Relaxed structures: BaCaTe4

In BaCaTe4, one Ca atom in 8 was replaced by Na, Sc or Sr. All runs used one cell of 48 atoms, in which the atoms and the lattice relaxed.

BaCaTe4 (P4/nbm), relaxed in r2SCAN:
{"group": "P4/nbm", "origin": 2, "cell": {"a": 7.047, "c": 8.547}, "sites": [["Ba", "2a", 0.25, 0.25, 0], ["Ca", "2b", 0.25, 0.25, 0.5], ["Te", "8m", 0.1097, 0.6097, 0.2733]]}

BaCaTe4 (P4/nbm), relaxed in r2SCAN+rVV10:
{"group": "P4/nbm", "origin": 2, "cell": {"a": 7.005, "c": 8.461}, "sites": [["Ba", "2a", 0.25, 0.25, 0], ["Ca", "2b", 0.25, 0.25, 0.5], ["Te", "8m", 0.1091, 0.6091, 0.2734]]}

Na substituting for Ca in BaCaTe4 (P4/nbm), 1 in 8, relaxed in r2SCAN:
{"group": "I422", "cell": {"a": 14.044, "c": 17.233}, "sites": [["Ba", "4d", 0, 0.5, 0.25], ["Ba", "4e", 0, 0, 0.2469], ["Ba", "8j", 0.25, 0.25, 0.25], ["Ca", "2b", 0, 0, 0.5], ["Ca", "4c", 0, 0.5, 0], ["Ca", "8g", 0.2491, 0.2491, 0], ["Na", "2a", 0, 0, 0], ["Te", "16k", 0.0701, 0.321, 0.1137], ["Te", "16k", 0.0708, 0.3193, 0.6133], ["Te", "16k", 0.0711, 0.1796, 0.3868], ["Te", "16k", 0.0721, 0.1824, 0.8853]]}

Na substituting for Ca in BaCaTe4 (P4/nbm), 1 in 8, relaxed in PBEsol:
{"group": "I422", "cell": {"a": 13.725, "c": 17.035}, "sites": [["Ba", "4d", 0, 0.5, 0.25], ["Ba", "4e", 0, 0, 0.2477], ["Ba", "8j", 0.2498, 0.2502, 0.25], ["Ca", "2b", 0, 0, 0.5], ["Ca", "4c", 0, 0.5, 0], ["Ca", "8g", 0.2492, 0.2492, 0], ["Na", "2a", 0, 0, 0], ["Te", "16k", 0.0724, 0.3226, 0.1132], ["Te", "16k", 0.073, 0.178, 0.3872], ["Te", "16k", 0.0731, 0.3211, 0.613], ["Te", "16k", 0.0737, 0.1803, 0.8856]]}

Na substituting for Ca in BaCaTe4 (P4/nbm), 1 in 8, relaxed in r2SCAN+rVV10:
{"group": "I422", "cell": {"a": 13.957, "c": 17.06}, "sites": [["Ba", "4d", 0, 0.5, 0.25], ["Ba", "4e", 0, 0, 0.2471], ["Ba", "8j", 0.2499, 0.2501, 0.25], ["Ca", "2b", 0, 0, 0.5], ["Ca", "4c", 0, 0.5, 0], ["Ca", "8g", 0.2491, 0.2491, 0], ["Na", "2a", 0, 0, 0], ["Te", "16k", 0.0705, 0.3213, 0.1136], ["Te", "16k", 0.0711, 0.3198, 0.6132], ["Te", "16k", 0.0712, 0.1792, 0.3868], ["Te", "16k", 0.072, 0.1816, 0.8856]]}

Sc substituting for Ca in BaCaTe4 (P4/nbm), 1 in 8, relaxed in r2SCAN:
{"group": "I422", "cell": {"a": 14.047, "c": 17.022}, "sites": [["Ba", "4d", 0, 0.5, 0.25], ["Ba", "4e", 0, 0, 0.2505], ["Ba", "8j", 0.249, 0.251, 0.25], ["Ca", "2b", 0, 0, 0.5], ["Ca", "4c", 0, 0.5, 0], ["Ca", "8g", 0.2498, 0.2498, 0.5], ["Sc", "2a", 0, 0, 0], ["Te", "16k", 0.0643, 0.1708, 0.8929], ["Te", "16k", 0.0673, 0.1793, 0.3862], ["Te", "16k", 0.0705, 0.3204, 0.1125], ["Te", "16k", 0.0719, 0.3225, 0.6136]]}

Sc substituting for Ca in BaCaTe4 (P4/nbm), 1 in 8, relaxed in PBEsol:
{"group": "I422", "cell": {"a": 13.75, "c": 16.771}, "sites": [["Ba", "4d", 0, 0.5, 0.25], ["Ba", "4e", 0, 0, 0.2509], ["Ba", "8j", 0.2497, 0.2503, 0.25], ["Ca", "2b", 0, 0, 0.5], ["Ca", "4c", 0, 0.5, 0], ["Ca", "8g", 0.2497, 0.2497, 0.5], ["Sc", "2a", 0, 0, 0], ["Te", "16k", 0.0667, 0.1695, 0.8932], ["Te", "16k", 0.0704, 0.1778, 0.3868], ["Te", "16k", 0.0712, 0.322, 0.1123], ["Te", "16k", 0.0728, 0.3244, 0.6131]]}

Sc substituting for Ca in BaCaTe4 (P4/nbm), 1 in 8, relaxed in r2SCAN+rVV10:
{"group": "I422", "cell": {"a": 13.965, "c": 16.849}, "sites": [["Ba", "4d", 0, 0.5, 0.25], ["Ba", "4e", 0, 0, 0.2507], ["Ba", "8j", 0.2493, 0.2507, 0.25], ["Ca", "2b", 0, 0, 0.5], ["Ca", "4c", 0, 0.5, 0], ["Ca", "8g", 0.2498, 0.2498, 0.5], ["Sc", "2a", 0, 0, 0], ["Te", "16k", 0.0651, 0.1709, 0.8926], ["Te", "16k", 0.068, 0.1791, 0.3864], ["Te", "16k", 0.0705, 0.3207, 0.1127], ["Te", "16k", 0.0719, 0.3227, 0.6134]]}

Sr substituting for Ca in BaCaTe4 (P4/nbm), 1 in 8, relaxed in r2SCAN:
{"group": "I422", "cell": {"a": 14.123, "c": 17.145}, "sites": [["Ba", "4d", 0, 0.5, 0.25], ["Ba", "4e", 0, 0, 0.251], ["Ba", "8j", 0.2498, 0.2502, 0.25], ["Ca", "2b", 0, 0, 0.5], ["Ca", "4c", 0, 0.5, 0], ["Ca", "8g", 0.2498, 0.2498, 0.5], ["Sr", "2a", 0, 0, 0], ["Te", "16k", 0.0701, 0.3194, 0.6134], ["Te", "16k", 0.0707, 0.3205, 0.1136], ["Te", "16k", 0.0708, 0.1801, 0.3869], ["Te", "16k", 0.0717, 0.1831, 0.884]]}

Sr substituting for Ca in BaCaTe4 (P4/nbm), 1 in 8, relaxed in PBEsol:
{"group": "I422", "cell": {"a": 13.815, "c": 16.919}, "sites": [["Ba", "4d", 0, 0.5, 0.25], ["Ba", "4e", 0, 0, 0.2509], ["Ba", "8j", 0.2497, 0.2503, 0.25], ["Ca", "2b", 0, 0, 0.5], ["Ca", "4c", 0, 0.5, 0], ["Ca", "8g", 0.25, 0.25, 0.5], ["Sr", "2a", 0, 0, 0], ["Te", "16k", 0.0717, 0.3209, 0.613], ["Te", "16k", 0.0725, 0.322, 0.1132], ["Te", "16k", 0.073, 0.1785, 0.3873], ["Te", "16k", 0.0739, 0.1817, 0.8843]]}

Sr substituting for Ca in BaCaTe4 (P4/nbm), 1 in 8, relaxed in r2SCAN+rVV10:
{"group": "I422", "cell": {"a": 14.038, "c": 16.971}, "sites": [["Ba", "4d", 0, 0.5, 0.25], ["Ba", "4e", 0, 0, 0.251], ["Ba", "8j", 0.2498, 0.2502, 0.25], ["Ca", "2b", 0, 0, 0.5], ["Ca", "4c", 0, 0.5, 0], ["Ca", "8g", 0.2499, 0.2499, 0.5], ["Sr", "2a", 0, 0, 0], ["Te", "16k", 0.0704, 0.3197, 0.6134], ["Te", "16k", 0.071, 0.1798, 0.3869], ["Te", "16k", 0.0711, 0.3209, 0.1135], ["Te", "16k", 0.0718, 0.1828, 0.884]]}
